Relaxed structures: GdNi7O12

In GdNi7O12, one Ni atom in 14 (6-fold site) was replaced by Zn, Ge or Sn. All runs used one cell of 40 atoms, in which the atoms and the lattice relaxed.

GdNi7O12 (Im-3), spin-polarized, relaxed in PBEsol:
{"group": "Im-3", "cell": {"a": 7.105}, "sites": [["Gd", "2a", 0, 0, 0], ["Ni", "6b", 0, 0, 0.5], ["Ni", "8c", 0.25, 0.25, 0.25], ["O", "24g", 0, 0.1714, 0.3079]]}

GdNi7O12 (Im-3), spin-polarized, relaxed in HISS (doubtful):
{"group": "Im-3", "cell": {"a": 7.153}, "sites": [["Gd", "2a", 0, 0, 0], ["Ni", "6b", 0, 0, 0.5], ["Ni", "8c", 0.25, 0.25, 0.25], ["O", "24g", 0, 0.1739, 0.3105]]}

GdNi7O12 (Im-3), spin-polarized, relaxed in HSE06 (doubtful):
{"group": "Im-3", "cell": {"a": 7.177}, "sites": [["Gd", "2a", 0, 0, 0], ["Ni", "6b", 0, 0, 0.5], ["Ni", "8c", 0.25, 0.25, 0.25], ["O", "24g", 0, 0.1744, 0.3099]]}

Zn substituting for Ni (6-fold site) in GdNi7O12 (Im-3), 1 in 14, spin-polarized, relaxed in PBEsol:
{"group": "R-3", "cell": {"a": 10.133, "c": 12.246}, "sites": [["Gd", "6c", 0, 0, 0.2514], ["Ni", "3b", 0, 0, 0.5], ["Ni", "9d", 0, 0.5, 0.5], ["Ni", "9e", 0, 0.5, 0], ["Ni", "18f", 0.0011, 0.4985, 0.2497], ["O", "18f", 0.0138, 0.165, 0.4132], ["O", "18f", 0.0173, 0.1752, 0.9128], ["O", "18f", 0.0429, 0.2555, 0.7037], ["O", "18f", 0.0449, 0.255, 0.2033], ["Zn", "3a", 0, 0, 0]]}

Zn substituting for Ni (6-fold site) in GdNi7O12 (Im-3), 1 in 14, spin-polarized, relaxed in HISS:
{"group": "R-3", "cell": {"a": 10.209, "c": 12.188}, "sites": [["Gd", "6c", 0, 0, 0.2443], ["Ni", "3b", 0, 0, 0.5], ["Ni", "9d", 0, 0.5, 0.5], ["Ni", "9e", 0, 0.5, 0], ["Ni", "18f", 0.0039, 0.5001, 0.2386], ["O", "18f", 0.0163, 0.1755, 0.9085], ["O", "18f", 0.027, 0.1926, 0.4286], ["O", "18f", 0.0375, 0.2446, 0.6914], ["O", "18f", 0.0391, 0.248, 0.2089], ["Zn", "3a", 0, 0, 0]]}

Ge substituting for Ni (6-fold site) in GdNi7O12 (Im-3), 1 in 14, spin-polarized, relaxed in PBEsol:
{"group": "R-3", "cell": {"a": 10.05, "c": 12.382}, "sites": [["Gd", "6c", 0, 0, 0.2552], ["Ge", "3a", 0, 0, 0], ["Ni", "3b", 0, 0, 0.5], ["Ni", "9d", 0, 0.5, 0.5], ["Ni", "9e", 0, 0.5, 0], ["Ni", "18f", 0.0025, 0.5016, 0.2492], ["O", "18f", 0.012, 0.159, 0.9101], ["O", "18f", 0.0123, 0.1597, 0.4098], ["O", "18f", 0.046, 0.2609, 0.7043], ["O", "18f", 0.0461, 0.2652, 0.2041]]}

Sn substituting for Ni (6-fold site) in GdNi7O12 (Im-3), 1 in 14, spin-polarized, relaxed in PBEsol:
{"group": "R-3", "cell": {"a": 10.125, "c": 12.488}, "sites": [["Gd", "6c", 0, 0, 0.2595], ["Ni", "3b", 0, 0, 0.5], ["Ni", "9d", 0, 0.5, 0.5], ["Ni", "9e", 0, 0.5, 0], ["Ni", "18f", 0.0061, 0.5023, 0.2462], ["O", "18f", 0.0115, 0.1668, 0.9038], ["O", "18f", 0.0135, 0.1611, 0.4106], ["O", "18f", 0.0464, 0.2634, 0.2045], ["O", "18f", 0.0466, 0.2597, 0.7023], ["Sn", "3a", 0, 0, 0]]}

Sn substituting for Ni (6-fold site) in GdNi7O12 (Im-3), 1 in 14, spin-polarized, relaxed in HISS (doubtful):
{"group": "R-3", "cell": {"a": 10.195, "c": 12.535}, "sites": [["Gd", "6c", 0, 0, 0.2668], ["Ni", "3b", 0, 0, 0.5], ["Ni", "9d", 0, 0.5, 0.5], ["Ni", "9e", 0, 0.5, 0], ["Ni", "18f", 0.0041, 0.5036, 0.2476], ["O", "18f", 0.0159, 0.1773, 0.9163], ["O", "18f", 0.0218, 0.1797, 0.418], ["O", "18f", 0.0345, 0.2474, 0.1972], ["O", "18f", 0.0375, 0.2468, 0.696], ["Sn", "3a", 0, 0, 0]]}

Sn substituting for Ni (6-fold site) in GdNi7O12 (Im-3), 1 in 14, spin-polarized, relaxed in HSE06 (doubtful):
{"group": "R-3", "cell": {"a": 10.264, "c": 12.511}, "sites": [["Gd", "6c", 0, 0, 0.269], ["Ni", "3b", 0, 0, 0.5], ["Ni", "9d", 0, 0.5, 0.5], ["Ni", "9e", 0, 0.5, 0], ["Ni", "18f", 0.0043, 0.5032, 0.2466], ["O", "18f", 0.0177, 0.182, 0.9197], ["O", "18f", 0.0241, 0.1843, 0.4225], ["O", "18f", 0.0342, 0.2428, 0.1975], ["O", "18f", 0.0369, 0.243, 0.6953], ["Sn", "3a", 0, 0, 0]]}
